Computed properties of Ba2CuIn (Fm-3m)

Ba2CuIn was derived from Ba2ZnIn (Fm-3m) by replacing Zn by Cu.

The geometry is from r2SCAN (our DFT code, 500 eV cutoff) under symmetry constraints. Values from the hybrid HSE06 (our DFT code), PBEsol (our DFT code) and the machine-learned potential PET-OMAD-S follow a separate relaxation.

Computing times, on virtual CPUs of a shared AMD EPYC server
Method | k-points | One run
r2SCAN (our DFT code) | 8×8×8 | 46 s on 1 CPU
r2SCAN (VASP) | 8×8×8 | not given
PBEsol (our DFT code) | 8×8×8 | 27 s on 1 CPU
r2SCAN+D4 (our DFT code) | 8×8×8 | 19 s on 1 CPU
SCAN+rVV10 (VASP) | 8×8×8 | not given
HSE06 (our DFT code) | 7×7×7 | 38 s on 4 CPUs
PET-OMAD-S | n/a | under 1 s on 1 CPU
One run is the wall time to compute the 4-atom cell from scratch, at fixed geometry with those k-points, plus any analysis of its bands, orbitals and charges, which differs between methods.

The Fermi velocity is from interpolated bands, which at times puts it 10 to 20% too low. HSE06 tends to make a metal's bands too wide and its moments too large, so a GGA is often nearer to measurement. The density of states is a broadened average over interpolated bands, and can be 20% or more from the value at the Fermi level itself.

The crystal is cubic (Fm-3m). Its primitive cell in JSON:
{"lattice_angstrom": [[0.0, 4.1297, 4.1297], [4.1297, 0.0, 4.1297], [4.1297, 4.1297, 0.0]], "species": ["Cu", "In", "Ba", "Ba"], "fractional": [[0.0, 0.0, 0.0], [0.5, 0.5, 0.5], [0.25, 0.25, 0.25], [0.75, 0.75, 0.75]]}

At 0 K, r2SCAN finds no imaginary vibration at the zone centre, though PET-OMAD-S finds a vibration that is very soft or unstable.

Property | r2SCAN | HSE06 | PBEsol | PET-OMAD-S
Formation energy (eV/atom) | −0.142 | −0.143 | −0.091 | −0.050
Volume per atom (Å³) | 35.22 | 36.19 | 32.90 | 33.41
Bulk modulus (GPa) | n/a | 22 | 27 | 24
Density of states at E_F (states/eV per atom) | 0.90 | 0.76 | 0.86 | n/a
Shear modulus (GPa) | n/a | 9 | 11 | 5
Debye temperature from elasticity (K) | n/a | 132 | 143 | 103
Highest phonon at Γ (cm⁻¹) | 94 | 91 | 99 | 96
Mean Fermi velocity (10⁵ m/s) | 3.8 | 4.0 | 4.1 | n/a

It has no band gap in r2SCAN. It has none in HSE06 either.